Relaxed structures: PbTiO3

In PbTiO3, every Pb atom was replaced by Ca, Sr or Sn. Each began in the structure of PbTiO3, and the atoms and the lattice relaxed within its symmetry.

SnTiO3 (Pm-3m), unstable to distortion according to a learned potential, relaxed in LDA (VASP):
{"group": "Pm-3m", "cell": {"a": 3.871}, "sites": [["O", "3c", 0, 0.5, 0.5], ["Sn", "1a", 0, 0, 0], ["Ti", "1b", 0.5, 0.5, 0.5]]}

CaTiO3 (Pm-3m), held on the lattice of PbTiO3, relaxed in LDA (VASP):
{"group": "Pm-3m", "cell": {"a": 3.889}, "sites": [["Ca", "1a", 0, 0, 0], ["O", "3c", 0, 0.5, 0.5], ["Ti", "1b", 0.5, 0.5, 0.5]]}
